Relaxed structures: InBAl2As4

A uniaxial stress strained InBAl2As4 along [100]. Positive strain is tensile. Indices refer to the conventional cell of the ordered crystal (Pm). The atoms and the rest of the lattice relaxed, so that the only stress is the imposed one.

InBAl2As4 (Pm), relaxed in LDA (GPAW):
{"group": "Pm", "cell": {"a": 5.581, "b": 3.851, "c": 7.78, "beta": 90.09}, "sites": [["Al", "1a", 0.2487, 0, 0.2304], ["Al", "1b", 0.755, 0.5, 0.4941], ["As", "1a", 0.0137, 0, 0.4882], ["As", "1a", 0.9356, 0, 0.0134], ["As", "1b", 0.5142, 0.5, 0.2214], ["As", "1b", 0.5473, 0.5, 0.776], ["B", "1b", 0.7385, 0.5, 0.0055], ["In", "1a", 0.2469, 0, 0.7709]]}

InBAl2As4 (Pm), -1.6% uniaxial strain along [100], relaxed in LDA (GPAW):
{"group": "Pm", "cell": {"a": 5.491, "b": 3.873, "c": 7.822, "beta": 90.11}, "sites": [["Al", "1a", 0.2489, 0, 0.2308], ["Al", "1b", 0.7545, 0.5, 0.4942], ["As", "1a", 0.0135, 0, 0.4883], ["As", "1a", 0.9356, 0, 0.0133], ["As", "1b", 0.5142, 0.5, 0.2212], ["As", "1b", 0.5479, 0.5, 0.7762], ["B", "1b", 0.7387, 0.5, 0.0056], ["In", "1a", 0.2469, 0, 0.7705]]}

InBAl2As4 (Pm), -2.4% uniaxial strain along [100], relaxed in LDA (GPAW):
{"group": "Pm", "cell": {"a": 5.447, "b": 3.884, "c": 7.845, "beta": 90.11}, "sites": [["Al", "1a", 0.2489, 0, 0.231], ["Al", "1b", 0.7542, 0.5, 0.4942], ["As", "1a", 0.0134, 0, 0.4883], ["As", "1a", 0.9356, 0, 0.0132], ["As", "1b", 0.5141, 0.5, 0.2211], ["As", "1b", 0.5482, 0.5, 0.7763], ["B", "1b", 0.7388, 0.5, 0.0056], ["In", "1a", 0.2468, 0, 0.7702]]}

InBAl2As4 (Pm), -2.4% uniaxial strain along [100], other dimensions held, relaxed in LDA (GPAW):
{"group": "Pm", "cell": {"a": 5.447, "b": 3.851, "c": 7.78, "beta": 90.09}, "sites": [["Al", "1a", 0.2489, 0, 0.2309], ["Al", "1b", 0.7535, 0.5, 0.494], ["As", "1a", 0.0134, 0, 0.4883], ["As", "1a", 0.9352, 0, 0.0136], ["As", "1b", 0.5142, 0.5, 0.2211], ["As", "1b", 0.5485, 0.5, 0.776], ["B", "1b", 0.7396, 0.5, 0.0056], ["In", "1a", 0.2466, 0, 0.7706]]}
